Crystal record: ScAsS (P4/nmm)

The starting structure is a calculated one from the Alexandria database (agm002353139).

How was it computed?
We optimised the atoms and lattice with plane-wave r2SCAN in our DFT code, keeping the symmetry. For comparison we relaxed it with PBEsol (our DFT code) and the machine-learned potential PET-OMat-S.

Computing times, on virtual CPUs of a shared AMD EPYC server
Method | k-points | One run
r2SCAN (our DFT code) | 7×7×4 | 21 s on 1 CPU
r2SCAN (VASP) | 7×7×4 | not given
PBEsol (our DFT code) | 7×7×4 | 17 s on 1 CPU
SCAN+rVV10 (VASP) | 7×7×4 | not given
r2SCAN+D3(BJ)-ATM (our DFT code) | 7×7×4 | 11 s on 1 CPU
HISS (our DFT code) | 4×4×2 | 34 s on 1 CPU
HSE06 (VASP) | 4×4×2 | not given
PET-OMat-S | n/a | under 1 s on 1 CPU
One run is the wall time to compute the 6-atom cell from scratch, at fixed geometry with those k-points, plus any analysis of its bands, orbitals and charges, which differs between methods.

The formation energy's elemental references include the S8 molecule.

Where are the atoms?
The crystal is tetragonal (P4/nmm). Its primitive cell in POSCAR format:
ScAsS
1.0
3.6664 0 0
0 3.6664 0
0 0 8.0807
S Sc As
2 2 2
Direct
0.5 0 0.6239
0 0.5 0.3761
0.5 0 0.2917
0 0.5 0.7083
0 0 0
0.5 0.5 0

What does the calculation predict?
Method | Formation energy (eV/atom) | Volume per atom (Å³) | Bulk modulus (GPa) | Highest TO phonon at Γ (cm⁻¹)
r2SCAN | −1.533 | 18.10 | n/a | n/a
PBEsol | −1.429 | 17.56 | n/a | 282
PET-OMat-S | −1.337 | 18.35 | 89 | 268

It has no band gap in r2SCAN.

What is known of its stability?
At 0 K, PBEsol finds it unstable, with imaginary vibration at the zone centre (down to 125i cm⁻¹).